Relaxed structures: IrRh3Al12

In IrRh3Al12, every Al atom was replaced by Ni or Pt. Each began in the structure of IrRh3Al12, and the atoms and the lattice relaxed within its symmetry.

IrRh3Ni12 (Imm2), spin-polarized, unstable to distortion according to a learned potential, relaxed in PBEsol (VASP):
{"group": "Imm2", "cell": {"a": 4.008, "b": 14.502, "c": 6.94}, "sites": [["Ir", "2b", 0, 0.5, 0.6668], ["Ni", "2a", 0, 0, 0.9986], ["Ni", "2b", 0, 0.5, 0.0012], ["Ni", "4d", 0, 0.0823, 0.3309], ["Ni", "4d", 0, 0.1673, 0.6658], ["Ni", "4d", 0, 0.2491, 0], ["Ni", "4d", 0, 0.3321, 0.6678], ["Ni", "4d", 0, 0.4176, 0.3355], ["Rh", "2a", 0, 0, 0.6663], ["Rh", "4d", 0, 0.2503, 0.3334]]}

IrRh3Pt12 (Imm2), unstable to distortion according to a learned potential, relaxed in PBEsol (VASP):
{"group": "Imm2", "cell": {"a": 4.3, "b": 15.835, "c": 7.44}, "sites": [["Ir", "2b", 0, 0.5, 0.3334], ["Pt", "2a", 0, 0, 0.0006], ["Pt", "2b", 0, 0.5, 0.9995], ["Pt", "4d", 0, 0.0848, 0.6672], ["Pt", "4d", 0, 0.1655, 0.3342], ["Pt", "4d", 0, 0.2509, 0], ["Pt", "4d", 0, 0.334, 0.3323], ["Pt", "4d", 0, 0.4157, 0.666], ["Rh", "2a", 0, 0, 0.3336], ["Rh", "4d", 0, 0.251, 0.6667]]}

IrRh3Pt12 (Imm2), held on the lattice of IrRh3Al12, relaxed in r2SCAN (VASP):
{"group": "Imm2", "cell": {"a": 4.257, "b": 15.481, "c": 7.373}, "sites": [["Ir", "2b", 0, 0.5, 0.3331], ["Pt", "2a", 0, 0, 0.0011], ["Pt", "2b", 0, 0.5, 0.999], ["Pt", "4d", 0, 0.0853, 0.667], ["Pt", "4d", 0, 0.1648, 0.3342], ["Pt", "4d", 0, 0.2505, 0.0001], ["Pt", "4d", 0, 0.3343, 0.3325], ["Pt", "4d", 0, 0.4151, 0.6661], ["Rh", "2a", 0, 0, 0.3335], ["Rh", "4d", 0, 0.2508, 0.6668]]}

IrRh3Pt12 (Imm2), held on the lattice of IrRh3Al12, relaxed in PBEsol (VASP):
{"group": "Imm2", "cell": {"a": 4.255, "b": 15.46, "c": 7.375}, "sites": [["Ir", "2b", 0, 0.5, 0.333], ["Pt", "2a", 0, 0, 0.0009], ["Pt", "2b", 0, 0.5, 0.999], ["Pt", "4d", 0, 0.0851, 0.6669], ["Pt", "4d", 0, 0.1651, 0.3342], ["Pt", "4d", 0, 0.2502, 0.0001], ["Pt", "4d", 0, 0.3341, 0.3326], ["Pt", "4d", 0, 0.4153, 0.6661], ["Rh", "2a", 0, 0, 0.3334], ["Rh", "4d", 0, 0.2507, 0.6669]]}
